Relaxed structures: CoAlCl6

In a sheet of CoAlCl6, one Co atom in 4 was replaced by Zn, Ge or Rh. All runs used one cell of 32 atoms, in which the atoms and the in-plane lattice relaxed.

A sheet of CoAlCl6, relaxed in r2SCAN:
32
Lattice="-5.8538 10.1576 0 -5.8699 -10.1483 0 0 0 15.6468" pbc="T T F"
Cl -4.776 -4.962 6.527
Cl -7.778 -3.531 6.527
Cl -5.037 -1.647 6.527
Cl -7.703 0.117 6.527
Cl -1.841 0.112 6.527
Cl -10.705 1.548 6.527
Cl -4.843 1.543 6.527
Cl -7.964 3.432 6.527
Cl -2.103 3.427 6.527
Cl -4.768 5.191 6.527
Cl -7.77 6.622 6.527
Cl -5.029 8.506 6.527
Co -2.934 -5.075 7.823
Al -5.864 -3.38 7.823
Co -5.861 0.004 7.823
Co 0.001 0 7.823
Al -8.791 1.699 7.823
Al -2.929 1.694 7.823
Co -2.926 5.078 7.823
Al -5.856 6.773 7.823
Cl -6.954 -4.961 9.12
Cl -3.95 -3.534 9.12
Cl -6.688 -1.646 9.12
Cl -9.881 0.118 9.12
Cl -4.019 0.114 9.12
Cl -6.877 1.545 9.12
Cl -1.015 1.54 9.12
Cl -9.614 3.433 9.12
Cl -3.753 3.428 9.12
Cl -6.946 5.192 9.12
Cl -3.942 6.619 9.12
Cl -6.68 8.507 9.12

A sheet of CoAlCl6, relaxed in PBEsol:
32
Lattice="-5.8042 10.0716 0 -5.8201 -10.0623 0 0 0 15.6468" pbc="T T F"
Cl -4.724 -4.928 6.535
Cl -7.725 -3.507 6.535
Cl -4.994 -1.619 6.535
Cl -7.626 0.108 6.535
Cl -1.814 0.103 6.535
Cl -10.627 1.528 6.535
Cl -4.815 1.524 6.535
Cl -7.896 3.417 6.535
Cl -2.084 3.412 6.535
Cl -4.716 5.139 6.535
Cl -7.717 6.56 6.535
Cl -4.986 8.448 6.535
Co -2.909 -5.032 7.823
Al -5.814 -3.351 7.823
Co -5.812 0.004 7.823
Co 0.001 0 7.823
Al -8.716 1.684 7.823
Al -2.904 1.68 7.823
Co -2.902 5.035 7.823
Al -5.806 6.716 7.823
Cl -6.907 -4.926 9.112
Cl -3.904 -3.51 9.112
Cl -6.632 -1.618 9.112
Cl -9.809 0.11 9.112
Cl -3.997 0.105 9.112
Cl -6.806 1.525 9.112
Cl -0.994 1.521 9.112
Cl -9.534 3.418 9.112
Cl -3.722 3.414 9.112
Cl -6.899 5.141 9.112
Cl -3.896 6.557 9.112
Cl -6.624 8.449 9.112

A sheet of CoAlCl6, relaxed in r2SCAN+rVV10:
32
Lattice="-5.8191 10.0975 0 -5.8351 -10.0883 0 0 0 15.6468" pbc="T T F"
Cl -4.753 -4.942 6.527
Cl -7.738 -3.501 6.527
Cl -4.997 -1.637 6.527
Cl -7.663 0.106 6.527
Cl -1.836 0.102 6.527
Cl -10.647 1.548 6.527
Cl -4.82 1.543 6.527
Cl -7.906 3.412 6.527
Cl -2.079 3.407 6.527
Cl -4.745 5.15 6.527
Cl -7.73 6.592 6.527
Cl -4.989 8.456 6.527
Co -2.917 -5.044 7.823
Al -5.829 -3.36 7.823
Co -5.827 0.004 7.823
Co 0.001 0 7.823
Al -8.739 1.689 7.823
Al -2.912 1.684 7.823
Co -2.909 5.048 7.823
Al -5.821 6.733 7.823
Cl -6.908 -4.941 9.12
Cl -3.921 -3.504 9.12
Cl -6.659 -1.636 9.12
Cl -9.817 0.108 9.12
Cl -3.99 0.103 9.12
Cl -6.831 1.545 9.12
Cl -1.003 1.54 9.12
Cl -9.568 3.413 9.12
Cl -3.741 3.409 9.12
Cl -6.9 5.152 9.12
Cl -3.913 6.589 9.12
Cl -6.651 8.457 9.12

Zn substituting for Co in a sheet of CoAlCl6, 1 in 4, spin-polarized, relaxed in r2SCAN (doubtful: the cells may be in different spin or electronic states, so their differences needn't come from the stated change):
32
Lattice="-6.0081 10.4255 0 -6.0246 -10.4159 0 0 0 15.6468" pbc="T T F"
Cl -7.863 -3.555 6.442
Cl -2.159 3.379 6.442
Cl -5.014 5.397 6.442
Cl -4.922 -5.028 6.484
Cl -5.17 -1.752 6.505
Cl -1.944 0.145 6.505
Cl -7.948 0.171 6.496
Cl -10.922 1.599 6.496
Cl -4.904 1.569 6.484
Cl -8.198 3.46 6.496
Cl -7.921 6.828 6.505
Cl -5.209 8.68 6.484
Co -3.012 -5.17 7.823
Al -6.074 -3.501 7.823
Co -5.982 -0.015 7.823
Co -0.033 -0.02 7.823
Al -9.023 1.744 7.823
Al -3.006 1.802 7.823
Zn -3.003 5.212 7.823
Al -5.955 6.92 7.823
Cl -4.108 -3.595 9.142
Cl -4.071 0.147 9.142
Cl -6.856 8.67 9.142
Cl -7.017 -5.022 9.205
Cl -6.817 -1.739 9.163
Cl -10.1 0.173 9.151
Cl -7.124 1.596 9.151
Cl -1.109 1.566 9.163
Cl -3.851 3.38 9.205
Cl -9.844 3.462 9.151
Cl -7.109 5.395 9.163
Cl -4.166 6.863 9.205

Zn substituting for Co in a sheet of CoAlCl6, 1 in 4, spin-polarized, relaxed in PBEsol (doubtful):
32
Lattice="-5.858 10.1649 0 -5.8741 -10.1556 0 0 0 15.6468" pbc="T T F"
Cl -7.647 -3.474 6.41
Cl -2.121 3.282 6.41
Cl -4.891 5.283 6.41
Cl -4.75 -4.957 6.545
Cl -7.678 0.129 6.538
Cl -10.717 1.516 6.538
Cl -4.854 1.514 6.545
Cl -7.996 3.455 6.538
Cl -5.056 8.533 6.545
Cl -5.008 -1.608 6.558
Cl -1.824 0.063 6.558
Cl -7.827 6.635 6.558
Co -2.936 -5.052 7.823
Al -5.902 -3.402 7.823
Co -5.843 -0.009 7.823
Co -0.022 -0.013 7.823
Al -8.797 1.7 7.823
Al -2.931 1.734 7.823
Zn -2.928 5.082 7.823
Al -5.826 6.758 7.823
Cl -3.902 -3.528 9.089
Cl -6.67 -1.626 9.102
Cl -9.919 0.131 9.109
Cl -4.04 0.065 9.089
Cl -6.877 1.513 9.109
Cl -1.009 1.511 9.102
Cl -9.595 3.456 9.109
Cl -6.981 5.205 9.102
Cl -6.717 8.554 9.089
Cl -6.839 -4.876 9.237
Cl -3.739 3.283 9.237
Cl -4.081 6.683 9.237

Zn substituting for Co in a sheet of CoAlCl6, 1 in 4, spin-polarized, relaxed in r2SCAN+rVV10 (doubtful: the cells may be in different spin or electronic states, so their differences needn't come from the stated change):
32
Lattice="-5.9646 10.3499 0 -5.981 -10.3405 0 0 0 15.6468" pbc="T T F"
Cl -7.817 -3.517 6.442
Cl -2.126 3.358 6.442
Cl -4.983 5.342 6.442
Cl -4.896 -5.006 6.484
Cl -5.117 -1.739 6.505
Cl -1.937 0.131 6.505
Cl -7.898 0.157 6.496
Cl -10.85 1.6 6.496
Cl -4.877 1.573 6.484
Cl -8.124 3.436 6.496
Cl -7.872 6.791 6.505
Cl -5.153 8.616 6.484
Co -2.99 -5.132 7.823
Al -6.031 -3.476 7.823
Co -5.939 -0.015 7.823
Co -0.033 -0.019 7.823
Al -8.957 1.731 7.823
Al -2.984 1.791 7.823
Zn -2.982 5.175 7.823
Al -5.91 6.869 7.823
Cl -4.07 -3.557 9.142
Cl -4.035 0.133 9.142
Cl -6.822 8.607 9.142
Cl -6.961 -5.001 9.205
Cl -6.786 -1.728 9.163
Cl -10.019 0.159 9.151
Cl -7.064 1.597 9.151
Cl -1.092 1.57 9.163
Cl -9.788 3.437 9.151
Cl -3.84 3.359 9.205
Cl -7.048 5.341 9.163
Cl -4.125 6.826 9.205

Ge substituting for Co in a sheet of CoAlCl6, 1 in 4, spin-polarized, relaxed in r2SCAN (doubtful: the cells may be in different spin or electronic states, so their differences needn't come from the stated change):
32
Lattice="-6.008 10.4252 0 -6.0245 -10.4157 0 0 0 15.6468" pbc="T T F"
Cl -5.005 -5.013 6.486
Cl -7.992 -3.611 6.508
Cl -5.207 -1.748 6.458
Cl -7.97 0.165 6.487
Cl -1.922 0.175 6.458
Cl -10.916 1.621 6.487
Cl -4.85 1.633 6.486
Cl -8.181 3.444 6.487
Cl -2.143 3.519 6.508
Cl -4.9 5.313 6.508
Cl -7.906 6.794 6.458
Cl -5.18 8.601 6.486
Al -5.93 -3.418 7.823
Co -12.007 0.024 7.823
Co -6.041 0.019 7.823
Al -3.006 1.637 7.823
Al -9.022 1.744 7.823
Co -9.02 5.188 7.823
Ge -3.003 5.212 7.823
Al -6.098 7.002 7.823
Cl -7.131 -5.105 9.139
Cl -3.867 3.52 9.139
Cl -4.037 6.806 9.139
Cl -4.122 -3.63 9.189
Cl -6.846 -1.818 9.161
Cl -10.077 0.167 9.16
Cl -4.093 0.177 9.189
Cl -7.129 1.618 9.16
Cl -1.162 1.63 9.161
Cl -9.861 3.445 9.16
Cl -7.026 5.409 9.161
Cl -6.819 8.674 9.189

Ge substituting for Co in a sheet of CoAlCl6, 1 in 4, spin-polarized, relaxed in PBEsol (doubtful):
32
Lattice="-5.8767 10.1973 0 -5.8928 -10.188 0 0 0 15.6468" pbc="T T F"
Cl -7.65 -3.474 6.41
Cl -2.129 3.268 6.41
Cl -4.927 5.313 6.41
Cl -5.015 -1.601 6.541
Cl -1.824 0.05 6.541
Cl -7.705 0.132 6.538
Cl -10.748 1.522 6.538
Cl -8.023 3.462 6.538
Cl -7.866 6.658 6.541
Cl -4.774 -4.98 6.563
Cl -4.871 1.53 6.563
Cl -5.062 8.557 6.563
Co -2.946 -5.092 7.823
Al -5.818 -3.354 7.823
Co -5.882 0.003 7.823
Co -0.001 -0.001 7.823
Al -2.94 1.622 7.823
Al -8.825 1.705 7.823
Ge -2.938 5.098 7.823
Al -5.947 6.839 7.823
Cl -3.899 -3.537 9.106
Cl -6.701 -1.635 9.084
Cl -9.948 0.134 9.109
Cl -4.059 0.052 9.106
Cl -6.903 1.519 9.109
Cl -1.01 1.527 9.084
Cl -9.625 3.463 9.109
Cl -6.994 5.215 9.084
Cl -6.748 8.593 9.106
Cl -6.841 -4.878 9.237
Cl -3.75 3.269 9.237
Cl -4.116 6.716 9.237

Ge substituting for Co in a sheet of CoAlCl6, 1 in 4, spin-polarized, relaxed in r2SCAN+rVV10 (doubtful: the cells may be in different spin or electronic states, so their differences needn't come from the stated change):
32
Lattice="-5.9673 10.3546 0 -5.9837 -10.3451 0 0 0 15.6468" pbc="T T F"
Cl -4.974 -4.993 6.486
Cl -7.941 -3.574 6.508
Cl -5.155 -1.736 6.457
Cl -7.925 0.149 6.487
Cl -1.916 0.16 6.457
Cl -10.851 1.625 6.487
Cl -4.828 1.632 6.486
Cl -8.109 3.421 6.487
Cl -2.116 3.492 6.508
Cl -4.876 5.268 6.508
Cl -7.861 6.761 6.457
Cl -5.131 8.547 6.486
Al -5.889 -3.394 7.823
Co -11.923 0.025 7.823
Co -6.002 0.02 7.823
Al -2.986 1.625 7.823
Al -8.961 1.732 7.823
Co -8.959 5.15 7.823
Ge -2.983 5.177 7.823
Al -6.058 6.956 7.823
Cl -7.074 -5.08 9.139
Cl -3.853 3.493 9.139
Cl -4.006 6.772 9.139
Cl -4.086 -3.591 9.19
Cl -6.814 -1.801 9.161
Cl -10.001 0.15 9.16
Cl -4.058 0.162 9.19
Cl -7.072 1.622 9.16
Cl -1.144 1.629 9.161
Cl -9.811 3.422 9.16
Cl -6.975 5.358 9.161
Cl -6.789 8.616 9.19

Rh substituting for Co in a sheet of CoAlCl6, 1 in 4, relaxed in r2SCAN:
32
Lattice="-5.8825 10.2074 0 -5.8987 -10.1981 0 0 0 15.6468" pbc="T T F"
Cl -4.794 -4.978 6.53
Cl -7.765 -3.492 6.494
Cl -5.047 -1.641 6.528
Cl -7.735 0.126 6.529
Cl -1.846 0.093 6.528
Cl -10.753 1.546 6.529
Cl -4.863 1.541 6.53
Cl -8.014 3.45 6.529
Cl -2.09 3.372 6.494
Cl -4.865 5.232 6.494
Cl -7.827 6.661 6.528
Cl -5.065 8.549 6.53
Co -2.949 -5.098 7.823
Al -5.863 -3.38 7.823
Co -5.889 0.004 7.823
Co 0 -0.001 7.823
Al -8.834 1.707 7.823
Al -2.943 1.668 7.823
Rh -2.941 5.103 7.823
Al -5.914 6.823 7.823
Cl -3.95 -3.545 9.118
Cl -6.71 -1.653 9.117
Cl -9.935 0.127 9.118
Cl -4.043 0.095 9.118
Cl -6.915 1.543 9.118
Cl -1.024 1.538 9.117
Cl -9.651 3.451 9.118
Cl -6.986 5.226 9.117
Cl -6.727 8.563 9.118
Cl -6.914 -4.969 9.153
Cl -3.794 3.373 9.153
Cl -4.012 6.708 9.153

Rh substituting for Co in a sheet of CoAlCl6, 1 in 4, relaxed in PBEsol:
32
Lattice="-5.8345 10.1241 0 -5.8505 -10.1149 0 0 0 15.6468" pbc="T T F"
Cl -4.743 -4.945 6.539
Cl -7.711 -3.467 6.499
Cl -5.004 -1.613 6.536
Cl -7.659 0.118 6.537
Cl -1.819 0.083 6.536
Cl -10.677 1.526 6.537
Cl -4.835 1.522 6.539
Cl -7.949 3.436 6.537
Cl -2.071 3.354 6.499
Cl -4.818 5.183 6.499
Cl -7.778 6.6 6.536
Cl -5.023 8.493 6.539
Co -2.925 -5.057 7.823
Al -5.813 -3.351 7.823
Co -5.841 0.004 7.823
Co 0 -0.001 7.823
Al -8.762 1.693 7.823
Al -2.919 1.652 7.823
Rh -2.917 5.062 7.823
Al -5.868 6.769 7.823
Cl -6.865 -4.935 9.148
Cl -3.904 -3.522 9.11
Cl -6.655 -1.625 9.108
Cl -9.867 0.12 9.11
Cl -4.023 0.085 9.11
Cl -6.846 1.523 9.11
Cl -1.004 1.519 9.108
Cl -9.572 3.437 9.11
Cl -3.765 3.356 9.148
Cl -6.941 5.177 9.108
Cl -3.97 6.65 9.148
Cl -6.674 8.508 9.11

Rh substituting for Co in a sheet of CoAlCl6, 1 in 4, relaxed in r2SCAN+rVV10:
32
Lattice="-5.8469 10.1456 0 -5.8629 -10.1364 0 0 0 15.6468" pbc="T T F"
Cl -4.771 -4.958 6.531
Cl -7.724 -3.462 6.491
Cl -5.006 -1.631 6.528
Cl -7.693 0.116 6.528
Cl -1.84 0.083 6.528
Cl -10.693 1.546 6.528
Cl -4.839 1.542 6.531
Cl -7.955 3.429 6.528
Cl -2.067 3.352 6.491
Cl -4.841 5.191 6.491
Cl -7.786 6.63 6.528
Cl -5.022 8.497 6.531
Co -2.931 -5.068 7.823
Al -5.828 -3.359 7.823
Co -5.854 0.004 7.823
Co 0 -0.001 7.823
Al -8.78 1.697 7.823
Al -2.926 1.659 7.823
Rh -2.923 5.072 7.823
Al -5.878 6.782 7.823
Cl -3.92 -3.514 9.119
Cl -6.681 -1.643 9.116
Cl -9.87 0.117 9.119
Cl -4.014 0.084 9.119
Cl -6.868 1.543 9.119
Cl -1.012 1.539 9.116
Cl -9.603 3.43 9.119
Cl -6.938 5.184 9.116
Cl -6.697 8.511 9.119
Cl -6.867 -4.948 9.155
Cl -3.782 3.353 9.155
Cl -3.982 6.676 9.155
